FeNi3Al4 (P4/mmm)

This crystal was built from FeCo3Al4 (P4/mmm) by replacing Co by Ni.

Structure relaxed by r2SCAN in our DFT code. Relaxed separately: PBEsol (our DFT code), the machine-learned potential PET-OMat-S and rMS-RPBEl (VASP).

Computing times, on virtual CPUs of a shared AMD EPYC server
Method | k-points | One run
r2SCAN (our DFT code) | 12×12×3 | 40 s on 1 CPU
PBEsol (our DFT code) | 12×12×3 | 18 s on 1 CPU
rMS-RPBEl (VASP) | 12×12×3 | not given
LAK (VASP) | 12×12×3 | not given
RPA@PBEsol (VASP) | n/a | not given
PET-OMat-S | n/a | under 1 s on 1 CPU
One run is the wall time to compute the 8-atom cell from scratch, at fixed geometry with those k-points, plus any analysis of its bands, orbitals and charges, which differs between methods. The RPA's time for a cell covers about twenty starts of its program, on the primitive cell and several k-meshes, which count as one run.

The properties listed below are for a state with no moment on Fe or Ni. rMS-RPBEl is a regularised meta-GGA “made simple”, meant for molecules on metals. The density of states is a broadened average over interpolated bands, and can be 20% or more from the value at the Fermi level itself.

The crystal is tetragonal, P4/mmm (No. 123), with a = 2.863 Å, c = 11.388 Å. Its sites are Al 2h (1/2, 1/2, 0.1190), 2h (1/2, 1/2, 0.3746); Fe 1a (0, 0, 0); Ni 1b (0, 0, 1/2), 2g (0, 0, 0.2486).

Property | r2SCAN | PBEsol | PET-OMat-S | rMS-RPBEl
Formation energy (eV/atom) | −0.546 | −0.603 | −0.583 | −0.601
Volume per atom (Å³) | 11.66 | 11.65 | 11.94 | 11.87
Bulk modulus (GPa) | n/a | 178 | 162 | n/a
Density of states at E_F (states/eV per atom) | 0.56 | 0.59 | n/a | 0.57
Shear modulus (GPa) | n/a | 92 | 77 | n/a
Debye temperature from elasticity (K) | n/a | 571 | 526 | n/a
Highest phonon at Γ (cm⁻¹) | 385 | 371 | 364 | n/a

It has no band gap in r2SCAN, and the states at the Fermi level are mainly Ni d, Fe d and Al p. The hybrid HSE06 in our DFT code has no result, as its electronic state failed the program's own checks.

At 0 K, r2SCAN finds no imaginary vibration at the zone centre. The RPA's numerical error is about 5 meV per atom in a crystal with a clear gap and 15 in one without (40 in a magnetic metal), or at times three times that, so it doesn't resolve smaller differences. Its formation energies count from magnetic elements whose own energies can be 0.1 to 0.2 eV per atom off. In RPA@PBEsol (VASP), at the r2SCAN geometry and so with some strain energy, this crystal's formation energy from the elements is −0.505 eV/atom.